Crystal record: YBiC3N6 (Cm)

YBiC3N6 was derived from Y2C3N6 (C2/m) by making a 1 + 1 superlattice of Y and Sc (100) planes, then replacing Sc by Bi.

How was it computed?
We optimised the atoms and lattice with plane-wave r2SCAN in VASP, keeping the symmetry. We then ran the hybrid HSE06 (VASP) on the result. For comparison we relaxed it with PBEsol (VASP).

Computing times, on virtual CPUs of a shared Intel Xeon server
Method | k-points | One run
r2SCAN (VASP) | 7×5×7 | 3.9 min on 2 CPUs
PBEsol (VASP) | 7×5×7 | 2 min on 2 CPUs
LAK (VASP) | 7×5×7 | 6.2 min on 2 CPUs
TASK (VASP) | 7×5×7 | 3.3 min on 2 CPUs
HSE06 (VASP) | 4×3×4 | 9.2 min on 16 CPUs
DD-PBE0 (VASP) | 4×3×4 | 6.6 min on 16 CPUs
HSE06+BSE (VASP) | 7×5×7 | 38 min on 16 CPUs
One run is the wall time to compute the 11-atom cell from scratch, at fixed geometry with those k-points, plus any analysis of its bands, orbitals and charges, which differs between methods. One run of DD-PBE0 (VASP) leaves out the run for its permittivity. The time of a method with +BSE in its name includes its semilocal bands and screening, but not the run whose gap it borrows.

Spin-orbit coupling is left out of the properties listed below, though the crystal holds Bi. The formation energy's elemental references include diamond-cubic C. Optical values are for the mean permittivity over polarisations, from direct transitions, broadened by 0.1 eV or more, and lack excitons, local fields and phonons. They have a k-mesh of their own (10×8×10), which can leave them a few per cent off. For HSE06 they come from the transitions of r2SCAN, all moved by the difference between the direct gaps, which can jump by a few tenths of an eV where that gap changes its k-point or its bands. The onset of absorption is not the band gap. In tests on known crystals, it was typically 23% too low in PBEsol and 8% too low in r2SCAN, but 9% too high with the hybrid HSE06.

Where are the atoms?
The crystal is monoclinic, Cm (No. 8), with a = 14.601 Å, b = 3.840 Å, c = 5.264 Å, β = 96.1°. Its sites are C 2a (0.9969, 0, 0.998), 2a (0.3295, 0, 0.908), 2a (0.6744, 0, 0.095); N 2a (0.0052, 0, 0.232), 2a (0.9861, 0, 0.764), 2a (0.3139, 0, 0.671), 2a (0.6946, 0, 0.330), 2a (0.3417, 0, 0.140), 2a (0.6579, 0, 0.865); Bi 2a (0.1342, 0, 0.568); Y 2a (0.8657, 0, 0.430).

What does the calculation predict?
Band gap (eV): r2SCAN gives 2.24, HSE06 gives 2.75, PBEsol gives 1.94
Formation energy (eV/atom): r2SCAN gives −0.417, PBEsol gives −0.344
Volume per atom (Å³): r2SCAN gives 13.34, PBEsol gives 13.10
Onset of strong absorption (10 per μm), in eV: r2SCAN gives 2.87, HSE06 gives 3.33, PBEsol gives 2.52

In r2SCAN the gap is indirect; the valence edge is mainly N p; the conduction edge is mainly Bi p and C p. Excitons were added by the Bethe-Salpeter equation (HSE06+BSE, in VASP), on r2SCAN bands moved rigidly to the gap of HSE06. In tests, such excitons' binding energies lay 10 to 90% above those of published calculations. The ions are held still. In a polar crystal their screening weakens the real binding, at times severalfold if it is well under 1 eV. The equation's k-mesh and limited bands can put its refractive index 5% off, or 10% near the absorption edge. HSE06's gap is often 1 to 3 eV too narrow in a wide-gap crystal, and about 1 eV in a thin film, which puts the excitons too low by as much, and an index up to 15% too high. In HSE06+BSE, the lowest direct exciton's binding energy is 0.56 eV, the lowest bright exciton's energy is 2.65 eV and the mean refractive index at 589 nm is 2.74. The binding energy counts from the smallest direct gap, and that exciton is bright.

What is known of its stability?
At 0 K, the machine-learned potential PET-OMAD-S finds no imaginary vibration in a supercell of 44 atoms.